Relaxed structures: RuCuAl4

A uniaxial stress strained RuCuAl4 along [100]. Positive strain is tensile. Indices refer to the conventional cell of the ordered crystal (C2/m). On the tetragonal axes of the simpler crystal in which Cu and Ru aren't told apart, [100] is of the type <101>. The atoms and the rest of the lattice relaxed, so that the only stress is the imposed one.

RuCuAl4 (C2/m), -3% uniaxial strain along [100], relaxed in r2SCAN (VASP):
{"group": "C2/m", "cell": {"a": 8.604, "b": 3.204, "c": 6.351, "beta": 110.51}, "sites": [["Al", "4i", 0.157, 0.5, 0.8316], ["Al", "4i", 0.1644, 0.5, 0.3314], ["Cu", "2a", 0, 0, 0], ["Ru", "2c", 0, 0, 0.5]]}

RuCuAl4 (C2/m), -3% uniaxial strain along [100], relaxed in PBEsol (VASP):
{"group": "C2/m", "cell": {"a": 8.572, "b": 3.203, "c": 6.405, "beta": 110.76}, "sites": [["Al", "4i", 0.1573, 0.5, 0.831], ["Al", "4i", 0.1644, 0.5, 0.3324], ["Cu", "2a", 0, 0, 0], ["Ru", "2c", 0, 0, 0.5]]}

RuCuAl4 (C2/m), -1.5% uniaxial strain along [100], relaxed in r2SCAN (VASP):
{"group": "C2/m", "cell": {"a": 8.737, "b": 3.188, "c": 6.322, "beta": 110.57}, "sites": [["Al", "4i", 0.156, 0.5, 0.8311], ["Al", "4i", 0.1637, 0.5, 0.3302], ["Cu", "2a", 0, 0, 0], ["Ru", "2c", 0, 0, 0.5]]}

RuCuAl4 (C2/m), -1.5% uniaxial strain along [100], relaxed in PBEsol (VASP):
{"group": "C2/m", "cell": {"a": 8.704, "b": 3.191, "c": 6.366, "beta": 110.79}, "sites": [["Al", "4i", 0.1562, 0.5, 0.8305], ["Al", "4i", 0.1636, 0.5, 0.3311], ["Cu", "2a", 0, 0, 0], ["Ru", "2c", 0, 0, 0.5]]}

RuCuAl4 (C2/m), +1.5% uniaxial strain along [100], relaxed in r2SCAN (VASP):
{"group": "C2/m", "cell": {"a": 9.019, "b": 3.153, "c": 6.251, "beta": 110.49}, "sites": [["Al", "4i", 0.1541, 0.5, 0.8305], ["Al", "4i", 0.1618, 0.5, 0.3278], ["Cu", "2a", 0, 0, 0], ["Ru", "2c", 0, 0, 0.5]]}

RuCuAl4 (C2/m), +1.5% uniaxial strain along [100], relaxed in PBEsol (VASP):
{"group": "C2/m", "cell": {"a": 8.984, "b": 3.16, "c": 6.283, "beta": 110.65}, "sites": [["Al", "4i", 0.1541, 0.5, 0.8299], ["Al", "4i", 0.1618, 0.5, 0.3284], ["Cu", "2a", 0, 0, 0], ["Ru", "2c", 0, 0, 0.5]]}

RuCuAl4 (C2/m), +3% uniaxial strain along [100], relaxed in r2SCAN (VASP):
{"group": "C2/m", "cell": {"a": 9.153, "b": 3.135, "c": 6.216, "beta": 110.36}, "sites": [["Al", "4i", 0.1534, 0.5, 0.8303], ["Al", "4i", 0.1607, 0.5, 0.3268], ["Cu", "2a", 0, 0, 0], ["Ru", "2c", 0, 0, 0.5]]}

RuCuAl4 (C2/m), +3% uniaxial strain along [100], relaxed in PBEsol (VASP):
{"group": "C2/m", "cell": {"a": 9.117, "b": 3.143, "c": 6.246, "beta": 110.51}, "sites": [["Al", "4i", 0.1532, 0.5, 0.8299], ["Al", "4i", 0.1607, 0.5, 0.3274], ["Cu", "2a", 0, 0, 0], ["Ru", "2c", 0, 0, 0.5]]}

RuCuAl4 (C2/m), +3% uniaxial strain along [100], other dimensions held, relaxed in r2SCAN (VASP):
{"group": "C2/m", "cell": {"a": 9.152, "b": 3.171, "c": 6.31, "beta": 111.14}, "sites": [["Al", "4i", 0.154, 0.5, 0.8293], ["Al", "4i", 0.1609, 0.5, 0.3278], ["Cu", "2a", 0, 0, 0], ["Ru", "2c", 0, 0, 0.5]]}

RuCuAl4 (C2/m), +3% uniaxial strain along [100], other dimensions held, relaxed in PBEsol (VASP):
{"group": "C2/m", "cell": {"a": 9.117, "b": 3.176, "c": 6.345, "beta": 111.3}, "sites": [["Al", "4i", 0.154, 0.5, 0.8288], ["Al", "4i", 0.1608, 0.5, 0.3285], ["Cu", "2a", 0, 0, 0], ["Ru", "2c", 0, 0, 0.5]]}
